Trigonal Cd6Mg2S3Se5 from first principles

Cd6Mg2S3Se5 was derived from Cd6Zn2S3Se5 (R3m; itself made from CdSe by substitution) by replacing Zn by Mg.

Method
The DFT code relaxed the cell in PBEsol, with the DFT code's soft PAW datasets, plane waves to 420 eV, Gaussian smearing of 0.1 eV. A copy was also relaxed with the machine-learned potential PET-OMAD-S.

Computing times, on virtual CPUs of a shared Intel Xeon (Granite Rapids) server
Method | k-points | One run
PBEsol | 10×10×10 | 3.7 min on 8 CPUs
PET-OMAD-S | n/a | under 1 s on 1 CPU
One run is the wall time to compute the 16-atom cell from scratch, at fixed geometry with those k-points, plus any analysis of its bands, orbitals and charges, which differs between methods.

The density of states is a broadened average over interpolated bands, and can be 20% or more from the value at the Fermi level itself. The orbitals' densities at the program's own Fermi level add up to more than the PBEsol density of states. Two such values in three are over 10% too low, and some by half. The formation energy's elemental references include the S8 molecule.

Structure
data_Cd6Mg2S3Se5
_symmetry_space_group_name_H-M 'R3m'
_symmetry_Int_Tables_number 160
_cell_length_a 3.885
_cell_length_b 3.885
_cell_length_c 76.304
_cell_angle_alpha 90
_cell_angle_beta 90
_cell_angle_gamma 120
loop_
_atom_site_label
_atom_site_fract_x
_atom_site_fract_y
_atom_site_fract_z
S1 0 0 0.4354
S2 0 0 0.0618
S3 0 0 0.6911
Mg1 0 0 0.4977
Mg2 0 0 0.3764
Se1 0 0 0.3157
Se2 0 0 0.9387
Se3 0 0 0.5618
Se4 0 0 0.1848
Se5 0 0 0.8107
Cd1 0 0 0.0041
Cd2 0 0 0.6272
Cd3 0 0 0.2503
Cd4 0 0 0.8733
Cd5 0 0 0.1222
Cd6 0 0 0.7487

Properties
Method | Formation energy (eV/atom) | Volume per atom (Å³) | Bulk modulus (GPa) | Density of states within 0.4 eV of E_F (states/eV per atom)
PBEsol | −0.705 | 20.78 | n/a | 0.08
PET-OMAD-S | −0.697 | 20.82 | 71 | n/a

It has no band gap in PBEsol, and the states at the Fermi level are mainly Se p and Cd s.

Stability
At 0 K, PET-OMAD-S finds no imaginary vibration in a supercell of 64 atoms.